Relaxed structures: YbBi2O4I

One point defect at a time was put into YbBi2O4I: Bi-on-I antisite; I-on-Yb antisite; I-on-Bi antisite. The perfect cell has 32 atoms. Its lattice was held, and the atoms relaxed.

A neutral Bi-on-I antisite in YbBi2O4I (P4/mmm), 32-atom cell, relaxed in r2SCAN:
{"group": "I4/mmm", "cell": {"a": 7.779, "c": 19.432}, "sites": [["Bi", "2a", 0, 0, 0], ["Bi", "16m", 0.2482, 0.2482, 0.1248], ["I", "2b", 0, 0, 0.5], ["I", "4c", 0, 0.5, 0], ["O", "16n", 0, 0.2502, 0.1812], ["O", "16n", 0, 0.2509, 0.3215], ["Yb", "4d", 0, 0.5, 0.25], ["Yb", "4e", 0, 0, 0.2514]]}

A neutral Bi-on-I antisite in YbBi2O4I (P4/mmm), 32-atom cell, relaxed in PBEsol:
{"group": "I4/mmm", "cell": {"a": 7.752, "c": 19.016}, "sites": [["Bi", "2a", 0, 0, 0], ["Bi", "16m", 0.2475, 0.2475, 0.1217], ["I", "2b", 0, 0, 0.5], ["I", "4c", 0, 0.5, 0], ["O", "16n", 0, 0.25, 0.1805], ["O", "16n", 0, 0.2511, 0.3229], ["Yb", "4d", 0, 0.5, 0.25], ["Yb", "4e", 0, 0, 0.2521]]}

A neutral I-on-Yb antisite in YbBi2O4I (P4/mmm), 32-atom cell, relaxed in r2SCAN:
{"group": "Imm2", "cell": {"a": 7.779, "b": 19.432, "c": 7.779}, "sites": [["Bi", "8e", 0.2469, 0.3722, 0.2498], ["Bi", "8e", 0.2477, 0.3724, 0.755], ["I", "2a", 0, 0, 0.9998], ["I", "4d", 0, 0.2499, 0.5023], ["I", "4d", 0, 0.2535, 0.0025], ["O", "4d", 0, 0.0681, 0.7617], ["O", "4d", 0, 0.0687, 0.2445], ["O", "4d", 0, 0.4268, 0.2554], ["O", "4d", 0, 0.4269, 0.7495], ["O", "8e", 0.2434, 0.0686, 0.0021], ["O", "8e", 0.2464, 0.0732, 0.5028], ["Yb", "2a", 0, 0, 0.5014], ["Yb", "2b", 0, 0.5, 0.0022], ["Yb", "2b", 0, 0.5, 0.5029]]}

A neutral I-on-Yb antisite in YbBi2O4I (P4/mmm), 32-atom cell, relaxed in PBEsol:
{"group": "Imm2", "cell": {"a": 7.752, "b": 19.016, "c": 7.752}, "sites": [["Bi", "8e", 0.2474, 0.3696, 0.25], ["Bi", "8e", 0.2477, 0.3696, 0.7548], ["I", "2a", 0, 0, 0.0016], ["I", "4d", 0, 0.25, 0.5024], ["I", "4d", 0, 0.2525, 0.0024], ["O", "4d", 0, 0.0692, 0.7605], ["O", "4d", 0, 0.0694, 0.2447], ["O", "4d", 0, 0.4259, 0.256], ["O", "4d", 0, 0.426, 0.7489], ["O", "8e", 0.2421, 0.0693, 0.0022], ["O", "8e", 0.2465, 0.0741, 0.5025], ["Yb", "2a", 0, 0, 0.5021], ["Yb", "2b", 0, 0.5, 0.0022], ["Yb", "2b", 0, 0.5, 0.5025]]}

A neutral I-on-Bi antisite in YbBi2O4I (P4/mmm), 32-atom cell, relaxed in r2SCAN:
{"group": "I4mm", "cell": {"a": 7.779, "c": 19.432}, "sites": [["Bi", "2a", 0, 0, 0.1265], ["Bi", "2a", 0, 0, 0.6203], ["Bi", "2a", 0, 0, 0.8752], ["Bi", "4b", 0, 0.5, 0.1239], ["Bi", "4b", 0, 0.5, 0.3825], ["I", "2a", 0, 0, 0.3668], ["I", "8c", 0.2493, 0.2493, 0.9956], ["O", "8d", 0, 0.2288, 0.3274], ["O", "8d", 0, 0.2476, 0.677], ["O", "8d", 0, 0.2522, 0.1812], ["O", "8d", 0, 0.261, 0.8215], ["Yb", "8c", 0.2447, 0.2447, 0.7469]]}

A neutral I-on-Bi antisite in YbBi2O4I (P4/mmm), 32-atom cell, relaxed in PBEsol:
{"group": "I4mm", "cell": {"a": 7.752, "c": 19.016}, "sites": [["Bi", "2a", 0, 0, 0.1238], ["Bi", "2a", 0, 0, 0.6174], ["Bi", "2a", 0, 0, 0.8777], ["Bi", "4b", 0, 0.5, 0.1211], ["Bi", "4b", 0, 0.5, 0.3849], ["I", "2a", 0, 0, 0.3694], ["I", "8c", 0.2498, 0.2498, 0.9963], ["O", "8d", 0, 0.2309, 0.3282], ["O", "8d", 0, 0.2477, 0.6761], ["O", "8d", 0, 0.2522, 0.1803], ["O", "8d", 0, 0.26, 0.8223], ["Yb", "8c", 0.2447, 0.2447, 0.7468]]}
